Relaxed structures: WPtPd

Biaxial strain was applied to WPtPd in the (001) plane. Positive strain is tensile. Indices refer to the conventional cell of the ordered crystal (Imm2). The atoms and the rest of the lattice relaxed, so that the only stress is the imposed one.

WPtPd (Imm2), -1.2% biaxial strain in the (001) plane, relaxed in PBEsol:
{"group": "Imm2", "cell": {"a": 2.723, "b": 3.874, "c": 8.276}, "sites": [["Pd", "2a", 0, 0, 0.6642], ["Pt", "2a", 0, 0, 0.3368], ["W", "2a", 0, 0, 0.999]]}

WPtPd (Imm2), -2.4% biaxial strain in the (001) plane, relaxed in PBEsol:
{"group": "Imm2", "cell": {"a": 2.69, "b": 3.827, "c": 8.36}, "sites": [["Pd", "2a", 0, 0, 0.6638], ["Pt", "2a", 0, 0, 0.3371], ["W", "2a", 0, 0, 0.9991]]}

WPtPd (Imm2), -3.6% biaxial strain in the (001) plane, relaxed in PBEsol:
{"group": "Imm2", "cell": {"a": 2.657, "b": 3.78, "c": 8.458}, "sites": [["Pd", "2a", 0, 0, 0.6635], ["Pt", "2a", 0, 0, 0.3373], ["W", "2a", 0, 0, 0.9992]]}

WPtPd (Imm2), -3.6% biaxial strain in the (001) plane, other dimensions held, relaxed in PBEsol:
{"group": "Imm2", "cell": {"a": 2.657, "b": 3.78, "c": 8.203}, "sites": [["Pd", "2a", 0, 0, 0.6642], ["Pt", "2a", 0, 0, 0.3361], ["W", "2a", 0, 0, 0.9997]]}
